Crystal record: C18H10Cl2Sb2 (P21/c)

This crystal was derived from C18H10Cl2N2 (P21/c) by replacing N by Sb.

The geometry is from HSE06+D3 (VASP, 520 eV cutoff) under symmetry constraints. Values from r2SCAN+D3(BJ) (our DFT code) follow a separate relaxation.

Computing times, on virtual CPUs of a shared Intel Xeon server
Method | k-points | One run
HSE06+D3 (VASP) | 1×3×2 | not given
r2SCAN+D3(BJ) (our DFT code) | 2×4×3 | 3.3 min on 4 CPUs
r2SCAN+D3(BJ) (our DFT code, second run) | 2×4×3 | 2.1 min on 2 CPUs
DD-r2SCANH (our DFT code) | 1×2×2 | 2.1 min on 4 CPUs
One run is the wall time to compute the 64-atom cell from scratch, at fixed geometry with those k-points, plus any analysis of its bands, orbitals and charges, which differs between methods. One run of DD-r2SCANH (our DFT code) leaves out the run for its permittivity. Semilocal runs correct the energies, forces and stresses of HSE06+D3 (VASP) for a coarse k-mesh, and a single run's time leaves them out.

An atom moved by 2.8 Å as the cell relaxed, so its bonds may not be those that it was built with. The cell's proportions changed by 52% as it relaxed. Spin-orbit coupling is left out of the properties listed below, though the crystal holds Sb. The formation energy's elemental references include diamond-cubic C. HSE06+D3 (VASP): In tests on layered crystals, this functional mostly had a layer's own lattice within 1%, but put the layers 2 to 3% too far apart. The HSE06+D3 k-mesh is coarse, which can put its gap about 0.05 eV off.

Band gap (eV): HSE06+D3 gives 3.48, r2SCAN+D3(BJ) gives 2.79
Formation energy (eV/atom): r2SCAN+D3(BJ) gives 0.066
Volume per atom (Å³): HSE06+D3 gives 13.81, r2SCAN+D3(BJ) gives 13.31
Harmonic-mean electron mass (m_e): HSE06+D3 gives 1.676, r2SCAN+D3(BJ) gives 1.794

In HSE06+D3 the gap is direct. The hybrid DD-r2SCANH in our DFT code disagrees on the band gap, giving 4.49 eV. The machine-learned potential SevenNet-l3i5+D3(BJ) has no result, as it relaxes the crystal to another structure.

In r2SCAN+D3(BJ) it is unstable against its elements.

Monoclinic, P21/c (No. 14), with a = 14.279 Å, b = 7.829 Å, c = 7.970 Å, β = 97.4°
H 4e (0.3410, 0.400, 0.096), 4e (0.7198, 0.293, 0.006), 4e (0.0236, 0.517, 0.359), 4e (0.1132, 0.251, 0.340), 4e (0.4271, 0.717, 0.035)
C 4e (0.7544, 0.173, 0.040), 4e (0.8519, 0.168, 0.072), 4e (0.0998, 0.518, 0.385), 4e (0.1510, 0.368, 0.374), 4e (0.2488, 0.370, 0.406), 4e (0.7027, 0.024, 0.053), 4e (0.5990, 0.017, 0.025), 4e (0.4440, 0.358, 0.458), 4e (0.4587, 0.841, 0.019)
Sb 4e (0.3428, 0.161, 0.388)
Cl 4e (0.9145, 0.355, 0.059)